Relaxed structures: BaSi2

In BaSi2, one Ba atom in 12 was replaced by Rb, Cs or Eu. All runs used one cell of 36 atoms, in which the atoms and the lattice relaxed.

BaSi2 (P6/mmm), relaxed in PBEsol:
{"group": "P6/mmm", "cell": {"a": 4.089, "c": 4.998}, "sites": [["Ba", "1a", 0, 0, 0], ["Si", "2d", "1/3", "2/3", 0.5]]}

Rb substituting for Ba in BaSi2 (P6/mmm), 1 in 12, relaxed in PBEsol:
{"group": "R-3m", "cell": {"a": 14.138, "c": 15.11}, "sites": [["Ba", "6c", 0, 0, 0.3364], ["Ba", "9e", 0, 0.5, 0], ["Ba", "18h", 0.0019, 0.501, 0.6674], ["Rb", "3a", 0, 0, 0], ["Si", "18g", 0, 0.1669, 0.5], ["Si", "18g", 0, 0.3337, 0.5], ["Si", "36i", 0.0002, 0.1671, 0.8302]]}

Rb substituting for Ba in BaSi2 (P6/mmm), 1 in 12, relaxed in r2SCAN:
{"group": "R-3m", "cell": {"a": 14.211, "c": 15.499}, "sites": [["Ba", "6c", 0, 0, 0.3364], ["Ba", "9e", 0, 0.5, 0], ["Ba", "18h", 0.0022, 0.5011, 0.6673], ["Rb", "3a", 0, 0, 0], ["Si", "18g", 0, 0.167, 0.5], ["Si", "18g", 0, 0.3338, 0.5], ["Si", "36i", 0.0001, 0.1672, 0.8301]]}

Cs substituting for Ba in BaSi2 (P6/mmm), 1 in 12, relaxed in PBEsol:
{"group": "R-3m", "cell": {"a": 14.137, "c": 15.196}, "sites": [["Ba", "6c", 0, 0, 0.3373], ["Ba", "9e", 0, 0.5, 0], ["Ba", "18h", 0.0036, 0.5018, 0.6679], ["Cs", "3a", 0, 0, 0], ["Si", "18g", 0, 0.167, 0.5], ["Si", "18g", 0, 0.3337, 0.5], ["Si", "36i", 0.0002, 0.1673, 0.8277]]}

Cs substituting for Ba in BaSi2 (P6/mmm), 1 in 12, relaxed in r2SCAN:
{"group": "R-3m", "cell": {"a": 14.215, "c": 15.588}, "sites": [["Ba", "6c", 0, 0, 0.3374], ["Ba", "9e", 0, 0.5, 0], ["Ba", "18h", 0.0037, 0.5018, 0.6679], ["Cs", "3a", 0, 0, 0], ["Si", "18g", 0, 0.167, 0.5], ["Si", "18g", 0, 0.3337, 0.5], ["Si", "36i", 0.0002, 0.1674, 0.8274]]}

Eu substituting for Ba in BaSi2 (P6/mmm), 1 in 12, spin-polarized, relaxed in PBEsol:
{"group": "R-3m", "cell": {"a": 14.157, "c": 14.803}, "sites": [["Ba", "6c", 0, 0, 0.3311], ["Ba", "9e", 0, 0.5, 0], ["Ba", "18h", 0.0021, 0.501, 0.3342], ["Eu", "3a", 0, 0, 0], ["Si", "18g", 0, 0.1666, 0.5], ["Si", "18g", 0, 0.3337, 0.5], ["Si", "36i", 0.0001, 0.1657, 0.1614]]}

Eu substituting for Ba in BaSi2 (P6/mmm), 1 in 12, spin-polarized, relaxed in r2SCAN:
{"group": "R-3m", "cell": {"a": 14.234, "c": 15.219}, "sites": [["Ba", "6c", 0, 0, 0.3313], ["Ba", "9e", 0, 0.5, 0], ["Ba", "18h", 0.0015, 0.5008, 0.3341], ["Eu", "3a", 0, 0, 0], ["Si", "18g", 0, 0.1667, 0.5], ["Si", "18g", 0, 0.3337, 0.5], ["Si", "36i", 0.0001, 0.1658, 0.162]]}
